Cd4Zn4S3Se5 (P3m1)

The starting structure is that of CdSe (P6_3mc), with 1/2 of the Cd replaced by Zn and 3/8 of the Se replaced by S in one ordered arrangement.

How was it computed?
The geometry is from r2SCAN (our DFT code, 500 eV cutoff) under symmetry constraints. Values from PBEsol (our DFT code) and the machine-learned potential PET-MAD-S 1.6 follow a separate relaxation.

Computing times, on virtual CPUs of a shared AMD EPYC server
Method | k-points | One run
r2SCAN (our DFT code) | 8×8×1 | 2.5 min on 1 CPU
r2SCAN (VASP) | 8×8×1 | not given
PBEsol (our DFT code) | 8×8×1 | 79 s on 1 CPU
MS-B86bl (VASP) | 8×8×1 | not given
r2SCAN (our DFT code, second run) | 8×8×1 | 91 s on 1 CPU
HSE06 (our DFT code) | 3×3×1 | 83 s on 2 CPUs
HSE06 (VASP) | 3×3×1 | not given
PET-MAD-S 1.6 | n/a | under 1 s on 1 CPU
One run is the wall time to compute the 16-atom cell from scratch, at fixed geometry with those k-points, plus any analysis of its bands, orbitals and charges, which differs between methods. Semilocal runs correct the energies, forces and stresses of HSE06 (our DFT code) and HSE06 (VASP) for a coarse k-mesh, and a single run's time leaves them out.

The formation energy's elemental references include the S8 molecule.

Where are the atoms?
The crystal is trigonal (P3m1). Its primitive cell in extended XYZ format, in Å:
16
Lattice="4.0841 0 0 -2.0421 3.5369 0 0 0 27.0815" pbc="T T T"
S 0 2.358 2.131
S 0 2.358 9.299
S 0 2.358 16.487
Zn 2.042 1.179 17.143
Zn 0 2.358 20.389
Zn 2.042 1.179 23.636
Zn 0 2.358 26.883
Se 2.042 1.179 5.676
Se 2.042 1.179 12.85
Se 2.042 1.179 19.602
Se 2.042 1.179 26.093
Se 0 2.358 22.846
Cd 2.042 1.179 3.037
Cd 0 2.358 6.774
Cd 2.042 1.179 10.211
Cd 0 2.358 13.951

What does the calculation predict?
Property | Method and value
Formation energy (eV/atom) | r2SCAN gives −0.808, PBEsol gives −0.629, PET-MAD-S 1.6 gives −0.823
Bulk modulus (GPa) | PBEsol gives 60, PET-MAD-S 1.6 gives 58
Shear modulus (GPa) | PBEsol gives 20, PET-MAD-S 1.6 gives 20

What is known of its stability?
At 0 K, PBEsol finds no imaginary vibration at the zone centre, though r2SCAN in our DFT code finds a vibration that is very soft or unstable.